Relaxed structures: HfNb2VC4

Films of HfNb2VC4 with (11-20) faces were cut to different thicknesses. Each has the bulk's composition, and bare surfaces. The in-plane lattice was held at the bulk's, and all atoms relaxed.

HfNb2VC4 (R3m), relaxed in PBE:
{"group": "R3m", "cell": {"a": 3.153, "c": 30.709}, "sites": [["C", "3a", 0, 0, 0.1269], ["C", "3a", 0, 0, 0.3757], ["C", "3a", 0, 0, 0.6195], ["C", "3a", 0, 0, 0.8781], ["Hf", "3a", 0, 0, 0.997], ["Nb", "3a", 0, 0, 0.503], ["Nb", "3a", 0, 0, 0.7514], ["V", "3a", 0, 0, 0.2483]]}

The (11-20) surface of HfNb2VC4 (R3m), 4.7 Å film, relaxed in PBE:
24
Lattice="10.397 0 0 -0.956 5.3763 0 0 0 16.1527" pbc="T T F"
C 8.952 0.622 6.473
C 6.086 1.995 6.483
Hf -0.42 2.685 6.534
C 3.178 3.294 6.524
C 0.706 4.9 6.526
Nb 7.039 4.008 6.657
Nb 4.16 5.317 6.66
V 2.399 1.377 6.818
Hf 0.046 0.015 8.076
C 3.769 0.647 8.076
Nb 7.546 1.293 8.076
C 0.987 2.116 8.076
Nb 4.692 2.653 8.076
C 8.51 3.315 8.076
V 1.86 4.097 8.076
C 5.609 4.67 8.076
V 2.399 1.377 9.335
Nb 7.039 4.008 9.495
Nb 4.16 5.317 9.493
Hf -0.42 2.685 9.619
C 3.178 3.294 9.629
C 0.706 4.9 9.627
C 8.952 0.622 9.679
C 6.086 1.995 9.669

The (11-20) surface of HfNb2VC4 (R3m), 6.3 Å film, relaxed in PBE:
32
Lattice="10.397 0 0 -0.956 5.3763 0 0 0 17.729" pbc="T T F"
C 8.92 0.61 6.454
C 6.078 1.969 6.495
Hf -0.415 2.683 6.502
C 3.193 3.279 6.594
C 0.692 4.871 6.559
Nb 5.136 0.004 6.693
Nb 7.06 4.042 6.657
V 2.388 1.347 6.894
V 1.89 4.048 7.906
Hf 0.037 0.017 8.034
Nb 7.547 1.329 7.971
C 1.008 2.074 8.021
Nb 4.687 2.675 8.01
C 8.507 3.342 7.974
C 5.633 4.694 8.03
C 3.726 0.65 8.09
C 3.248 3.338 9.639
C 6.111 2.006 9.699
Hf -0.441 2.705 9.695
C 0.53 4.762 9.708
Nb 4.209 5.363 9.719
C 8.985 0.654 9.755
V 2.368 1.36 9.823
Nb 7.069 4.017 9.758
V 1.91 4.036 10.835
Nb 4.658 2.692 11.036
C 3.671 0.591 11.135
Nb 7.538 1.354 11.073
C 1.17 2.182 11.17
C 5.6 4.657 11.234
Hf -0.893 5.371 11.227
C 8.442 3.298 11.275

The (11-20) surface of HfNb2VC4 (R3m), 7.9 Å film, relaxed in PBE:
40
Lattice="10.397 0 0 -0.956 5.3763 0 0 0 19.3054" pbc="T T F"
C 8.939 0.628 6.461
C 6.067 2.009 6.475
Hf -0.356 2.691 6.525
C 3.176 3.253 6.543
Nb 7.031 3.989 6.643
C 0.729 4.853 6.586
Nb 4.131 5.35 6.707
V 2.408 1.395 6.896
Nb 7.563 1.296 7.938
Hf 0.042 0.012 8.03
Nb 4.672 2.681 8.029
C 8.494 3.331 7.967
C 5.622 4.68 8.026
C 3.727 0.67 8.128
C 1.036 2.079 8.073
V 1.848 4.108 8.067
C 8.968 0.663 9.653
V 2.438 1.387 9.653
C 6.12 1.986 9.653
Hf -0.45 2.702 9.653
C 3.216 3.339 9.653
Nb 7.021 4.014 9.653
C 0.578 4.73 9.653
Nb 4.204 5.345 9.653
C 3.727 0.67 11.177
C 1.036 2.079 11.232
V 1.848 4.108 11.239
Hf 0.042 0.012 11.275
Nb 4.672 2.681 11.277
C 8.494 3.331 11.339
C 5.622 4.68 11.279
Nb 7.563 1.296 11.368
V 2.408 1.395 12.41
Nb 4.131 5.35 12.599
Nb 7.031 3.989 12.662
C 0.729 4.853 12.72
C 8.939 0.628 12.844
C 6.067 2.009 12.83
Hf -0.356 2.691 12.781
C 3.176 3.253 12.762
